Relaxed structures from a DFT study of Y on Si's site in HfSiO4 (I41/amd)

They can include metastable forms and reference structures, such as a clean host or a free molecule. Learned potentials proposed many of the starting structures, and made any amorphous part.

A periodic cell (Hf16O64Si15Y, net moment 1 μB), relaxed in DD-RSH-CAM:
96
Lattice="6.5812 -6.5812 5.9708 6.5812 6.5812 5.9708 -6.5812 -6.5812 5.9708" pbc="T T T"
O -1.22 -1.642 2.651
O 1.192 -1.503 2.666
Si -0.024 -1.625 3.726
Hf 3.538 1.646 3.691
O 3.259 -2.828 4.133
O 3.373 -0.423 4.133
O 0.009 -2.854 4.774
O -0.051 -0.453 4.843
Hf 0.013 -4.938 5.203
Si 3.289 -1.622 5.206
O -4.517 -4.941 5.639
O 4.452 -4.932 5.584
O 4.447 1.645 5.62
O -2.08 -4.939 5.66
O 2.082 -4.938 5.653
O 1.908 1.645 6.066
O 2.084 -1.604 6.274
O 4.482 -1.624 6.281
Hf 6.557 -1.662 6.625
Hf 6.556 4.942 6.62
Si -3.304 -4.937 6.682
Si 3.31 -4.937 6.715
Hf -0.006 -1.661 6.688
O 6.489 -6.256 6.845
Si 3.361 1.643 6.798
O 6.51 -3.627 6.855
O 0.054 -6.136 7.092
O 0.054 -3.74 7.091
O 6.565 0.444 7.134
O 6.566 2.841 7.135
O -3.41 -6.111 7.798
O 3.347 -6.145 7.778
O -3.403 -3.761 7.796
O 3.345 -3.732 7.78
O 3.377 0.432 7.838
O 3.377 2.854 7.839
Hf -3.308 -8.238 8.202
Hf 3.301 -8.21 8.202
Si 0.138 -4.938 8.164
Hf 3.303 -1.666 8.201
Si 6.559 1.642 8.211
Y 7.086 -4.954 8.252
O 1.207 -8.17 8.57
O -1.221 -8.135 8.571
O 7.776 -1.78 8.639
O -1.22 -1.741 8.569
O 1.208 -1.709 8.568
O 5.364 -1.657 8.62
O -1.076 -4.939 9.226
O 1.302 -4.939 9.258
O 5.37 1.643 9.304
O 7.767 1.643 9.288
O 5.419 -4.938 9.497
Si -0.006 -8.172 9.631
Si -0.005 -1.706 9.628
Hf 3.398 -4.937 9.72
Si 6.558 -1.67 9.697
Hf 3.283 1.643 9.717
Hf 9.839 1.644 9.729
O 3.259 -9.435 10.127
O 3.295 -7.021 10.119
O 8.147 -4.934 10.054
O 3.296 -2.855 10.12
O 9.953 -2.868 10.103
O 9.844 -0.463 10.106
O 3.261 -0.442 10.124
O -0.018 -9.402 10.629
O -0.013 -0.475 10.623
O -0.003 -6.987 10.735
O -0.004 -2.891 10.733
O 6.587 -0.44 10.746
O 6.53 -2.84 10.816
Hf -0.06 -11.52 11.144
Si 3.275 -8.225 11.189
Hf 0.056 -4.94 11.202
Si 9.869 -1.671 11.177
Si 3.275 -1.649 11.189
Hf 6.448 -4.936 11.341
O 2.047 -4.938 11.636
O 4.416 -4.937 11.709
O 8.664 -1.689 12.245
O 4.472 -8.258 12.269
O 2.074 -8.195 12.262
O 2.073 -1.679 12.262
O 11.061 -1.676 12.252
O 4.47 -1.614 12.271
Si 3.207 -4.937 12.743
Hf 6.574 -1.633 12.66
O 6.473 -6.167 13.167
O 6.471 -3.709 13.167
O 3.223 -6.147 13.798
O 3.221 -3.727 13.798
Hf 3.274 -8.217 14.172
Si 6.539 -4.938 14.206
O 7.783 -4.937 15.222
O 5.329 -4.938 15.259

A periodic cell (Hf16O64Si15Y, charge -1), relaxed in HSE06:
96
Lattice="6.5812 -6.5812 5.9708 6.5812 6.5812 5.9708 -6.5812 -6.5812 5.9708" pbc="T T T"
O -1.21 -1.581 2.655
O 1.212 -1.585 2.655
Si 0.001 -1.629 3.724
Hf 3.313 1.643 3.838
O 3.296 -2.853 4.155
O 3.326 -0.438 4.154
O -0.001 -2.863 4.782
O 0.003 -0.45 4.84
Hf 0 -4.938 5.225
Si 3.296 -1.643 5.224
O -4.49 -4.935 5.611
O 4.489 -4.943 5.608
O -2.075 -4.938 5.666
O 2.076 -4.937 5.665
O 4.536 1.642 5.682
O 2.104 1.642 5.847
O 2.086 -1.646 6.294
O 4.502 -1.607 6.293
Hf 6.582 -1.625 6.607
Hf 6.583 4.918 6.611
Si -3.308 -4.938 6.724
Si 3.309 -4.938 6.724
O 6.57 -3.572 6.75
Hf 0 -1.665 6.688
O 6.586 -6.296 6.761
Si 3.359 1.643 6.805
O 0.002 -6.14 7.103
O 0.002 -3.735 7.104
O 6.583 0.437 7.152
O 6.58 2.853 7.152
O -3.355 -6.15 7.792
O 3.354 -6.149 7.793
O -3.356 -3.727 7.794
O 3.36 -3.726 7.791
O 3.384 0.421 7.859
O 3.384 2.866 7.857
Hf -3.305 -8.213 8.208
Hf 3.307 -8.212 8.21
Si 0.002 -4.938 8.194
Y 6.584 -4.927 8.209
Hf 3.307 -1.664 8.21
Si 6.582 1.645 8.224
O -1.222 -8.135 8.56
O 1.224 -8.134 8.559
O -1.222 -1.739 8.562
O 1.224 -1.738 8.562
O 5.37 -1.712 8.625
O 7.792 -1.717 8.624
O -1.206 -4.938 9.266
O 1.21 -4.936 9.267
O 5.38 1.643 9.315
O 7.784 1.645 9.315
Si 0.002 -8.16 9.613
Si 0 -1.713 9.615
O 5.221 -4.947 9.661
O 7.944 -4.94 9.664
Si 6.581 -1.666 9.694
Hf 3.307 1.643 9.735
Hf 9.856 1.643 9.732
Hf 3.274 -4.938 9.81
O 3.29 -9.434 10.124
O 3.254 -7.018 10.127
O 3.256 -2.858 10.125
O 9.91 -2.858 10.126
O 3.288 -0.441 10.126
O 9.873 -0.443 10.124
O 0.005 -9.417 10.569
O -0.001 -0.459 10.577
O 0.002 -6.983 10.737
O 0.001 -2.891 10.739
O 6.58 -2.847 10.807
O 6.584 -0.433 10.752
Hf 0 -11.518 11.084
Si 3.287 -8.225 11.194
Hf 0.001 -4.936 11.194
Si 3.287 -1.652 11.194
Si 9.877 -1.652 11.194
Hf 6.581 -4.94 11.304
O 2.046 -4.937 11.652
O 4.479 -4.937 11.815
O 2.08 -8.194 12.264
O 4.497 -8.226 12.264
O 2.08 -1.684 12.264
O 4.498 -1.65 12.263
O 8.667 -1.651 12.263
O 11.083 -1.68 12.264
Hf 6.582 -1.63 12.656
Si 3.224 -4.938 12.775
O 6.581 -6.176 13.143
O 6.583 -3.7 13.143
O 3.198 -6.161 13.828
O 3.199 -3.715 13.829
Hf 3.276 -8.245 14.18
Si 6.582 -4.938 14.18
O 5.344 -4.938 15.217
O 7.82 -4.939 15.217

A periodic cell (Hf16O64Si15Y, charge -1), relaxed in DD-RSH-CAM:
96
Lattice="6.5812 -6.5812 5.9708 6.5812 6.5812 5.9708 -6.5812 -6.5812 5.9708" pbc="T T T"
O -1.204 -1.584 2.657
O 1.205 -1.588 2.659
Si 0 -1.633 3.725
Hf 3.313 1.642 3.838
O 3.295 -2.846 4.157
O 3.324 -0.444 4.155
O -0.002 -2.857 4.782
O 0.002 -0.461 4.838
Hf 0.003 -4.937 5.221
Si 3.296 -1.642 5.223
O -4.48 -4.935 5.615
O 4.476 -4.944 5.608
O -2.082 -4.938 5.667
O 2.083 -4.937 5.666
O 4.521 1.642 5.683
O 2.103 1.642 5.867
O 2.094 -1.647 6.291
O 4.495 -1.608 6.289
Hf 6.581 -1.63 6.601
Hf 6.581 4.926 6.608
Si -3.306 -4.938 6.724
Si 3.307 -4.938 6.724
O 6.564 -3.577 6.747
Hf 0.001 -1.664 6.686
O 6.58 -6.289 6.759
Si 3.357 1.643 6.81
O 0.004 -6.131 7.105
O 0.004 -3.743 7.106
O 6.58 0.444 7.151
O 6.577 2.846 7.15
O -3.354 -6.144 7.79
O 3.35 -6.142 7.791
O -3.355 -3.734 7.792
O 3.358 -3.732 7.788
O 3.385 0.427 7.861
O 3.385 2.861 7.859
Hf -3.306 -8.214 8.211
Hf 3.308 -8.213 8.209
Si 0.006 -4.938 8.196
Y 6.606 -4.928 8.207
Hf 3.308 -1.662 8.208
Si 6.58 1.645 8.222
O -1.214 -8.135 8.559
O 1.217 -8.136 8.557
O -1.214 -1.739 8.56
O 1.216 -1.734 8.561
O 5.375 -1.708 8.629
O 7.785 -1.716 8.627
O -1.195 -4.938 9.266
O 1.206 -4.936 9.268
O 5.387 1.643 9.313
O 7.776 1.645 9.309
Si 0.003 -8.16 9.609
Si 0.001 -1.713 9.613
O 5.233 -4.947 9.659
O 7.946 -4.939 9.676
Si 6.58 -1.662 9.695
Hf 3.308 1.644 9.729
Hf 9.853 1.643 9.731
Hf 3.282 -4.939 9.815
O 3.291 -9.427 10.128
O 3.256 -7.024 10.129
O 3.258 -2.852 10.127
O 9.909 -2.853 10.128
O 9.87 -0.451 10.124
O 3.289 -0.448 10.13
O 0.006 -9.405 10.567
O -0.002 -0.47 10.576
O 0.002 -6.989 10.732
O 0.001 -2.884 10.734
O 6.58 -2.837 10.805
O 6.583 -0.438 10.752
Hf -0.004 -11.519 11.082
Si 3.286 -8.224 11.195
Hf 0.002 -4.936 11.194
Si 3.286 -1.652 11.195
Si 9.878 -1.653 11.193
Hf 6.584 -4.941 11.309
O 2.051 -4.937 11.657
O 4.466 -4.938 11.811
O 2.087 -8.196 12.262
O 4.489 -8.227 12.263
O 2.087 -1.682 12.263
O 8.675 -1.651 12.26
O 11.076 -1.677 12.261
O 4.489 -1.65 12.261
Hf 6.583 -1.631 12.656
Si 3.224 -4.938 12.776
O 6.576 -6.167 13.145
O 6.577 -3.709 13.145
O 3.202 -6.153 13.827
O 3.204 -3.723 13.828
Hf 3.275 -8.244 14.181
Si 6.581 -4.937 14.183
O 5.351 -4.938 15.221
O 7.811 -4.94 15.218

A periodic cell (Hf16O64Si15Y, charge +2, atomic moments summing to 0.8 μB), relaxed in r2SCAN:
96
Lattice="6.5812 -6.5812 5.9708 6.5812 6.5812 5.9708 -6.5812 -6.5812 5.9708" pbc="T T T"
O -1.208 -1.662 2.632
O 1.192 -1.586 2.633
Si -0.011 -1.648 3.741
O 1.407 1.245 3.657
Hf 3.412 1.524 3.898
O 3.266 -2.921 4.131
O 3.351 -0.517 4.147
O 0.001 -2.895 4.78
O -0.096 -0.488 4.875
Hf 0.009 -4.929 5.221
Si 3.232 -1.713 5.218
O 4.457 -5.073 5.553
O -2.189 -4.931 5.596
O 2.049 -4.943 5.631
O 4.603 1.614 5.689
O 2.17 1.655 5.801
O -4.797 -4.988 6.071
O 2.025 -1.688 6.307
O 4.433 -1.586 6.284
Hf 6.467 -1.541 6.522
Si 3.288 -4.969 6.688
Hf -0.022 -1.643 6.745
Hf 6.577 4.811 6.747
Si -3.304 -5.02 6.755
O 6.146 -3.565 6.75
Si 3.41 1.637 6.794
O -0.031 -6.125 7.094
O -0.035 -3.703 7.117
O 6.629 0.444 7.095
O 6.621 2.843 7.13
O -3.173 -6.212 7.825
O 3.24 -6.167 7.789
O -3.364 -3.77 7.843
O 3.334 -3.747 7.768
O 3.425 2.863 7.841
O 3.37 0.417 7.852
O 5.871 -5.705 8.032
Hf -3.278 -8.265 8.192
Hf 3.287 -8.226 8.197
Si -0.003 -4.919 8.185
Y 7.535 -3.993 8.184
Hf 3.264 -1.665 8.209
Si 6.619 1.615 8.207
O -1.211 -8.174 8.528
O 1.229 -8.113 8.535
O 7.763 -1.733 8.566
O 5.329 -1.585 8.592
O -1.207 -1.575 8.68
O 1.204 -1.58 8.673
O 5.417 -5.157 9.15
O -1.174 -4.899 9.3
O 1.224 -4.913 9.257
O 5.408 1.612 9.289
O 7.825 1.607 9.276
Si 0.007 -8.115 9.579
Hf 3.24 -4.962 9.664
Si 6.53 -1.624 9.665
Hf 3.353 1.631 9.656
Hf 9.871 1.609 9.66
Si 0.008 -1.54 9.778
O 3.24 -9.481 10.127
O 3.293 -7.04 10.116
O 3.284 -2.872 10.075
O 9.868 -2.908 10.108
O 9.831 -0.472 10.072
O 3.235 -0.414 10.156
O 0.03 -9.35 10.585
O 6.612 -2.992 10.554
O -0.018 -6.936 10.7
O 0.014 -2.818 10.803
O 6.592 -0.464 10.778
O -0.011 -0.371 10.95
Hf -0.107 -11.339 11.083
Si 3.262 -8.263 11.199
Hf 6.733 -5.027 11.242
Hf 0.069 -4.89 11.165
Si 3.276 -1.67 11.183
Si 9.871 -1.681 11.174
O 4.569 -4.942 11.499
O 2.123 -4.938 11.573
O 4.527 -1.704 12.211
O 8.654 -1.692 12.242
O 2.031 -8.28 12.265
O 4.475 -8.283 12.302
O 2.074 -1.67 12.292
O 11.091 -1.648 12.264
Si 3.379 -4.941 12.621
Hf 6.586 -1.631 12.653
O 6.636 -6.144 13.125
O 6.647 -3.694 13.071
O 3.338 -6.163 13.708
O 3.334 -3.744 13.722
Hf 3.35 -8.187 14.177
Si 6.646 -4.896 14.166
O 5.385 -4.903 15.199
O 7.84 -4.902 15.288

A periodic cell (Hf16O64Si15Y, charge -1), relaxed in r2SCAN:
96
Lattice="6.5812 -6.5812 5.9708 6.5812 6.5812 5.9708 -6.5812 -6.5812 5.9708" pbc="T T T"
O -1.215 -1.582 2.654
O 1.217 -1.586 2.655
Si 0.001 -1.628 3.725
Hf 3.316 1.643 3.838
O 3.297 -2.858 4.154
O 3.327 -0.433 4.152
O 0 -2.866 4.785
O 0.003 -0.445 4.844
Hf 0 -4.938 5.225
Si 3.296 -1.642 5.224
O -4.496 -4.935 5.608
O 4.494 -4.943 5.604
O -2.072 -4.938 5.663
O 2.073 -4.937 5.662
O 4.54 1.643 5.678
O 2.096 1.642 5.848
O 2.082 -1.645 6.295
O 4.506 -1.606 6.295
Hf 6.582 -1.622 6.607
Hf 6.582 4.916 6.611
Si -3.309 -4.938 6.723
Si 3.31 -4.939 6.723
O 6.57 -3.565 6.746
Hf 0 -1.663 6.688
O 6.585 -6.302 6.758
Si 3.359 1.643 6.804
O 0.002 -6.144 7.1
O 0.002 -3.731 7.101
O 6.582 0.434 7.15
O 6.581 2.857 7.15
O -3.354 -6.155 7.792
O 3.352 -6.154 7.793
O -3.356 -3.722 7.794
O 3.358 -3.722 7.792
O 3.383 0.416 7.86
O 3.384 2.871 7.859
Hf -3.305 -8.213 8.208
Hf 3.307 -8.211 8.21
Si 0.002 -4.938 8.193
Y 6.583 -4.926 8.209
Hf 3.307 -1.664 8.21
Si 6.582 1.645 8.225
O -1.226 -8.135 8.559
O 1.229 -8.133 8.558
O -1.227 -1.738 8.561
O 1.228 -1.737 8.561
O 5.365 -1.71 8.625
O 7.797 -1.715 8.624
O -1.209 -4.938 9.268
O 1.213 -4.937 9.269
O 5.376 1.643 9.318
O 7.788 1.645 9.318
Si 0.002 -8.16 9.613
Si 0.001 -1.713 9.616
O 5.215 -4.948 9.664
O 7.951 -4.94 9.667
Si 6.582 -1.666 9.695
Hf 3.306 1.643 9.734
Hf 9.857 1.643 9.731
Hf 3.271 -4.938 9.81
O 3.289 -9.439 10.123
O 3.253 -7.013 10.125
O 3.256 -2.863 10.123
O 9.911 -2.863 10.124
O 3.287 -0.436 10.125
O 9.874 -0.439 10.123
O 0.005 -9.424 10.567
O -0.001 -0.452 10.575
O 0.001 -6.98 10.741
O 0.001 -2.894 10.742
O 6.581 -2.852 10.811
O 6.584 -0.429 10.755
Hf -0.001 -11.518 11.084
Si 3.287 -8.225 11.194
Hf 0.001 -4.936 11.193
Si 3.287 -1.652 11.194
Si 9.878 -1.652 11.195
Hf 6.582 -4.94 11.304
O 2.043 -4.936 11.649
O 4.485 -4.937 11.817
O 2.076 -8.194 12.265
O 4.502 -8.225 12.265
O 2.076 -1.685 12.266
O 4.502 -1.651 12.264
O 8.663 -1.652 12.264
O 11.088 -1.681 12.266
Hf 6.582 -1.631 12.657
Si 3.224 -4.938 12.775
O 6.581 -6.18 13.141
O 6.583 -3.696 13.141
O 3.197 -6.166 13.829
O 3.199 -3.711 13.831
Hf 3.276 -8.245 14.179
Si 6.582 -4.937 14.18
O 5.34 -4.938 15.22
O 7.824 -4.939 15.219
